CrGa2As2 (Ibam)

This crystal was modelled from CrGa2Sb2 (Ibam) by replacing Sb by As.

How was it computed?
VASP relaxed the cell in PBEsol, with PBE PAW potentials (Cr_pv, Ga_d, As), a 500 eV cutoff, Gaussian smearing of 0.1 eV. That geometry also served for r2SCAN (VASP). A copy was also relaxed with the machine-learned potential SevenNet-0.

Computing times, on virtual CPUs of a shared Intel Xeon server
Method | k-points | One run
PBEsol (VASP) | 8×8×8 | not given
r2SCAN (VASP) | 8×8×8 | not given
SevenNet-0 | n/a | under 1 s on 1 CPU
PBEsol+DMFT (w2dynamics) | 6×6×6 | 7.6 min on 8 CPUs
One run is the wall time to compute the 10-atom cell from scratch, at fixed geometry with those k-points, plus any analysis of its bands, orbitals and charges, which differs between methods. DMFT's k-points and times are for primitive cells, which can have fewer atoms, and one run covers its bands and all the iterations of its loop.

The density of states is a broadened average over interpolated bands, and can be 20% or more from the value at the Fermi level itself. The spins were started parallel, and another order may lie lower.

What does the calculation predict?
Property | PBEsol | SevenNet-0 | r2SCAN
Formation energy (eV/atom) | −0.189 | −0.154 | n/a
Spin moment per atom (μB) | 0.38 | n/a | 0.40
Volume per atom (Å³) | 16.99 | 17.28 | n/a
Bulk modulus (GPa) | n/a | 84 | n/a
Density of states at E_F (states/eV per atom) | 0.22 | n/a | 0.09

It has no band gap in PBEsol, and the states at the Fermi level are mainly Cr d. Dynamical mean-field theory (PBEsol+DMFT in w2dynamics; U = 4.5 eV and J = 0.7 eV on Cr d; a static U of 2 eV on As p) describes the paramagnet at 600 K. Such results depend on U and J, and some true Mott insulators stay metals. The paramagnet is a bad metal, in which d electrons of Cr scatter too strongly to form quasiparticles, so it has no mass enhancement. It has unscreened d moments of up to 1.9 μB.

What is known of its stability?
At 0 K, SevenNet-0 finds no imaginary vibration in a supercell of 80 atoms.

Where are the atoms?
data_CrGa2As2
_symmetry_space_group_name_H-M 'Ibam'
_symmetry_Int_Tables_number 72
_cell_length_a 5.589
_cell_length_b 11.006
_cell_length_c 5.526
_cell_angle_alpha 90
_cell_angle_beta 90
_cell_angle_gamma 90
loop_
_atom_site_label
_atom_site_fract_x
_atom_site_fract_y
_atom_site_fract_z
Cr1 0 0 0.25
Ga1 0.292 0.1354 0
As1 0.2418 0.3655 0